Crystal record: SrHfNiAs2 (I-4m2)

This crystal was modelled from SrTiNiAs2 (I-4m2) by replacing Ti by Hf.

Structure relaxed by r2SCAN in our DFT code. Relaxed separately: the hybrid HSE06 (our DFT code), PBEsol (our DFT code) and the machine-learned potential PET-OMat-S.

Computing times, on virtual CPUs of a shared AMD EPYC server
Method | k-points | One run
r2SCAN (our DFT code) | 10×10×10 | 98 s on 1 CPU
r2SCAN (VASP) | 10×10×10 | not given
PBEsol (our DFT code) | 10×10×10 | 62 s on 1 CPU
SCAN+rVV10 (VASP) | 10×10×10 | not given
r2SCAN+rVV10 (our DFT code) | 10×10×10 | 2.2 min on 1 CPU
HSE06 (our DFT code) | 10×10×10 | 69 s on 12 CPUs
PET-OMat-S | n/a | under 1 s on 1 CPU
PBEsol+DMFT (w2dynamics) | 10×10×10 | not given
One run is the wall time to compute the 5-atom cell from scratch, at fixed geometry with those k-points, plus any analysis of its bands, orbitals and charges, which differs between methods. DMFT's k-points and times are for primitive cells, which can have fewer atoms, and one run covers its bands and all the iterations of its loop.

The properties listed below are for a state with no moment on Ni.

{"space_group": "I-4m2 (No. 119)", "abc_angstrom": [4.016, 4.016, 13.434], "angles": [90, 90, 90], "sites": [["Hf", "2c", 0, 0.5, 0.25], ["Ni", "2d", 0.5, 0, 0.25], ["As", "4e", 0, 0, 0.3693], ["Sr", "2a", 0, 0, 0]]}

At 0 K, r2SCAN finds no imaginary vibration at the zone centre.

Band gap (eV): r2SCAN gives 0.11, HSE06 gives 0.57, PBEsol gives 0.00
Formation energy (eV/atom): r2SCAN gives −0.992, HSE06 gives −0.990, PBEsol gives −0.875, PET-OMat-S gives −0.846
Volume per atom (Å³): r2SCAN gives 21.67, HSE06 gives 21.73, PBEsol gives 20.89, PET-OMat-S gives 21.90
Bulk modulus (GPa): PBEsol gives 71, PET-OMat-S gives 65
Harmonic-mean hole mass (m_e): HSE06 gives 0.44
Shear modulus (GPa): PBEsol gives 28, PET-OMat-S gives 23
Debye temperature from elasticity (K): PBEsol gives 235, PET-OMat-S gives 216
Highest TO phonon at Γ (cm⁻¹): r2SCAN gives 242, HSE06 gives 244, PBEsol gives 247, PET-OMat-S gives 238

Dynamical mean-field theory (PBEsol+DMFT in w2dynamics; U = 8.5 eV and J = 0.93 eV on Ni d; a static U of 2 eV on As p) describes the paramagnet at 600 K. Such results depend on U and J, and some true Mott insulators stay metals. The paramagnet is a semimetal, or has a gap too narrow to survive at this temperature. It has no large unscreened d moment.